Relaxed structures: Sc2IrCu

One point defect at a time was put into Sc2IrCu: Ir vacancy; Sc-on-Ir antisite. The perfect cell has 32 atoms. Its lattice was held, and the atoms relaxed.

Sc2IrCu (P4/mmm), relaxed in r2SCAN:
{"group": "P4/mmm", "cell": {"a": 4.593, "c": 3.169}, "sites": [["Cu", "1c", 0.5, 0.5, 0], ["Ir", "1a", 0, 0, 0], ["Sc", "2e", 0, 0.5, 0.5]]}

Sc2IrCu (P4/mmm), relaxed in PBEsol:
{"group": "P4/mmm", "cell": {"a": 4.564, "c": 3.137}, "sites": [["Cu", "1c", 0.5, 0.5, 0], ["Ir", "1a", 0, 0, 0], ["Sc", "2e", 0, 0.5, 0.5]]}

Sc2IrCu (P4/mmm), relaxed in r2SCAN+rVV10:
{"group": "P4/mmm", "cell": {"a": 4.578, "c": 3.158}, "sites": [["Cu", "1c", 0.5, 0.5, 0], ["Ir", "1a", 0, 0, 0], ["Sc", "2e", 0, 0.5, 0.5]]}

A neutral Ir vacancy in Sc2IrCu (P4/mmm), 32-atom cell, relaxed in r2SCAN:
{"group": "I4/mmm", "cell": {"a": 9.186, "c": 12.678}, "sites": [["Cu", "8f", 0.25, 0.25, 0.25], ["Cu", "8h", 0.2456, 0.2456, 0.5], ["Ir", "2b", 0, 0, 0.5], ["Ir", "4c", 0, 0.5, 0], ["Ir", "4d", 0, 0.5, 0.25], ["Ir", "4e", 0, 0, 0.2492], ["Sc", "16n", 0, 0.2478, 0.1248], ["Sc", "16n", 0, 0.2501, 0.3746]]}

A neutral Ir vacancy in Sc2IrCu (P4/mmm), 32-atom cell, relaxed in PBEsol:
{"group": "I4/mmm", "cell": {"a": 9.127, "c": 12.549}, "sites": [["Cu", "8f", 0.25, 0.25, 0.25], ["Cu", "8h", 0.2454, 0.2454, 0.5], ["Ir", "2b", 0, 0, 0.5], ["Ir", "4c", 0, 0.5, 0], ["Ir", "4d", 0, 0.5, 0.25], ["Ir", "4e", 0, 0, 0.25], ["Sc", "16n", 0, 0.2472, 0.1244], ["Sc", "16n", 0, 0.2503, 0.3744]]}

A neutral Ir vacancy in Sc2IrCu (P4/mmm), 32-atom cell, relaxed in r2SCAN+rVV10:
{"group": "I4/mmm", "cell": {"a": 9.156, "c": 12.631}, "sites": [["Cu", "8f", 0.25, 0.25, 0.25], ["Cu", "8h", 0.2453, 0.2453, 0.5], ["Ir", "2b", 0, 0, 0.5], ["Ir", "4c", 0, 0.5, 0], ["Ir", "4d", 0, 0.5, 0.25], ["Ir", "4e", 0, 0, 0.2494], ["Sc", "16n", 0, 0.2474, 0.1245], ["Sc", "16n", 0, 0.2503, 0.3744]]}

A neutral Sc-on-Ir antisite in Sc2IrCu (P4/mmm), 32-atom cell, relaxed in r2SCAN:
{"group": "I4/mmm", "cell": {"a": 9.186, "c": 12.678}, "sites": [["Cu", "8f", 0.25, 0.25, 0.25], ["Cu", "8h", 0.2383, 0.2383, 0], ["Ir", "2b", 0, 0, 0.5], ["Ir", "4c", 0, 0.5, 0], ["Ir", "4d", 0, 0.5, 0.25], ["Ir", "4e", 0, 0, 0.2437], ["Sc", "2a", 0, 0, 0], ["Sc", "16n", 0, 0.2462, 0.3767], ["Sc", "16n", 0, 0.2608, 0.1304]]}

A neutral Sc-on-Ir antisite in Sc2IrCu (P4/mmm), 32-atom cell, relaxed in PBEsol:
{"group": "I4/mmm", "cell": {"a": 9.127, "c": 12.549}, "sites": [["Cu", "8f", 0.25, 0.25, 0.25], ["Cu", "8h", 0.2401, 0.2401, 0], ["Ir", "2b", 0, 0, 0.5], ["Ir", "4c", 0, 0.5, 0], ["Ir", "4d", 0, 0.5, 0.25], ["Ir", "4e", 0, 0, 0.2441], ["Sc", "2a", 0, 0, 0], ["Sc", "16n", 0, 0.2464, 0.3765], ["Sc", "16n", 0, 0.2602, 0.1299]]}

A neutral Sc-on-Ir antisite in Sc2IrCu (P4/mmm), 32-atom cell, relaxed in r2SCAN+rVV10:
{"group": "I4/mmm", "cell": {"a": 9.156, "c": 12.631}, "sites": [["Cu", "8f", 0.25, 0.25, 0.25], ["Cu", "8h", 0.2388, 0.2388, 0], ["Ir", "2b", 0, 0, 0.5], ["Ir", "4c", 0, 0.5, 0], ["Ir", "4d", 0, 0.5, 0.25], ["Ir", "4e", 0, 0, 0.2439], ["Sc", "2a", 0, 0, 0], ["Sc", "16n", 0, 0.2463, 0.3767], ["Sc", "16n", 0, 0.2605, 0.1303]]}
